In6Se7 (P21/m)

The starting structure is Materials Project mp-1192955.

Method
We optimised the atoms and lattice with plane-wave PBE in VASP, keeping the symmetry. We then ran the hybrid HSE06@PBE (GPAW) on the result. For comparison we relaxed it with the machine-learned potential SevenNet-0.

Computing times, on virtual CPUs of a shared server
Method | k-points | One run
PBE (VASP) | 2×5×1 | not given
HSE06@PBE (GPAW) | 1×3×1 | 52 s on 8 CPUs
SevenNet-0 | n/a | under 1 s on 1 CPU
One run is the wall time to compute the 26-atom cell from scratch, at fixed geometry with those k-points, plus any analysis of its bands, orbitals and charges, which differs between methods.

The HSE06@PBE k-mesh misses a band edge, which was reached by a step of 0.48 eV along the PBE bands.

Properties
Property | Method and value
Band gap (eV) | PBE gives 0.06, HSE06@PBE gives 0.55
Formation energy (eV/atom) | PBE gives −0.482, SevenNet-0 gives −0.492
Volume per atom (Å³) | PBE gives 27.21, SevenNet-0 gives 27.14

The PBE gap is so narrow that the bands may be crossed or inverted.

Experiment
The measured band gap is 0.52 eV (Al-Ghamdi, 2007; one of 2 reports), while HSE06@PBE gives 0.55 eV. The measured smallest direct gap is 0.772 eV at 300 K (Peng et al., 2024), while PBE gives 0.07 eV.

Stability
At 0 K, SevenNet-0 finds it unstable, with imaginary vibration at the zone centre (down to 28i cm⁻¹).

Structure
data_In6Se7
_symmetry_space_group_name_H-M 'P21/m'
_symmetry_Int_Tables_number 11
_cell_length_a 9.619
_cell_length_b 4.143
_cell_length_c 18.075
_cell_angle_alpha 90
_cell_angle_beta 100.84
_cell_angle_gamma 90
loop_
_atom_site_label
_atom_site_fract_x
_atom_site_fract_y
_atom_site_fract_z
Se1 0.7619 0.25 0.2719
Se2 0.2503 0.25 0.1816
Se3 0.4704 0.25 0.4079
Se4 0.5567 0.75 0.0912
Se5 0.1214 0.75 0.344
Se6 0.8343 0.25 0.0037
Se7 0.1692 0.25 0.5327
In1 0.5212 0.25 0.7258
In2 0.6714 0.25 0.5332
In3 0.0169 0.75 0.603
In4 0.3528 0.25 0.0475
In5 0.0742 0.75 0.1275
In6 0.1809 0.25 0.8147